Relaxed structures: AlB5N6

In AlB5N6, every Al atom was replaced by Sc, In or Sb. Each began in the structure of AlB5N6, and the atoms and the lattice relaxed within its symmetry.

AlB5N6 (P-6m2), unstable to distortion according to a learned potential, relaxed in rVV10:
{"group": "P-6m2", "cell": {"a": 2.653, "c": 19.914}, "sites": [["Al", "1b", 0, 0, 0.5], ["B", "1e", "2/3", "1/3", 0], ["B", "2g", 0, 0, 0.1666], ["B", "2i", "2/3", "1/3", 0.333], ["N", "1a", 0, 0, 0], ["N", "1d", "1/3", "2/3", 0.5], ["N", "2g", 0, 0, 0.3329], ["N", "2h", "1/3", "2/3", 0.1666]]}

ScB5N6 (P-6m2), unstable to distortion according to a learned potential, relaxed in rVV10:
{"group": "P-6m2", "cell": {"a": 2.765, "c": 18.513}, "sites": [["B", "1e", "2/3", "1/3", 0], ["B", "2g", 0, 0, 0.1782], ["B", "2i", "2/3", "1/3", 0.3543], ["N", "1a", 0, 0, 0], ["N", "1d", "1/3", "2/3", 0.5], ["N", "2g", 0, 0, 0.3542], ["N", "2h", "1/3", "2/3", 0.1782], ["Sc", "1b", 0, 0, 0.5]]}

InB5N6 (P-6m2), unstable to distortion according to a learned potential, relaxed in rVV10:
{"group": "P-6m2", "cell": {"a": 2.849, "c": 19.888}, "sites": [["B", "1e", "2/3", "1/3", 0], ["B", "2g", 0, 0, 0.1651], ["B", "2i", "2/3", "1/3", 0.3289], ["In", "1b", 0, 0, 0.5], ["N", "1a", 0, 0, 0], ["N", "1d", "1/3", "2/3", 0.5], ["N", "2g", 0, 0, 0.3296], ["N", "2h", "1/3", "2/3", 0.1652]]}

SbB5N6 (P-6m2), unstable to distortion according to a learned potential, relaxed in rVV10:
{"group": "P-6m2", "cell": {"a": 2.848, "c": 20.909}, "sites": [["B", "1e", "2/3", "1/3", 0], ["B", "2g", 0, 0, 0.1563], ["B", "2i", "2/3", "1/3", 0.3139], ["N", "1a", 0, 0, 0], ["N", "1d", "1/3", "2/3", 0.5], ["N", "2g", 0, 0, 0.3135], ["N", "2h", "1/3", "2/3", 0.1562], ["Sb", "1b", 0, 0, 0.5]]}

SbB5N6 (P-6m2), held on the lattice of AlB5N6, relaxed in rVV10:
{"group": "P-6m2", "cell": {"a": 2.653, "c": 19.908}, "sites": [["B", "1e", "2/3", "1/3", 0], ["B", "2g", 0, 0, 0.1564], ["B", "2i", "2/3", "1/3", 0.3127], ["N", "1a", 0, 0, 0], ["N", "1d", "1/3", "2/3", 0.5], ["N", "2g", 0, 0, 0.3122], ["N", "2h", "1/3", "2/3", 0.1564], ["Sb", "1b", 0, 0, 0.5]]}
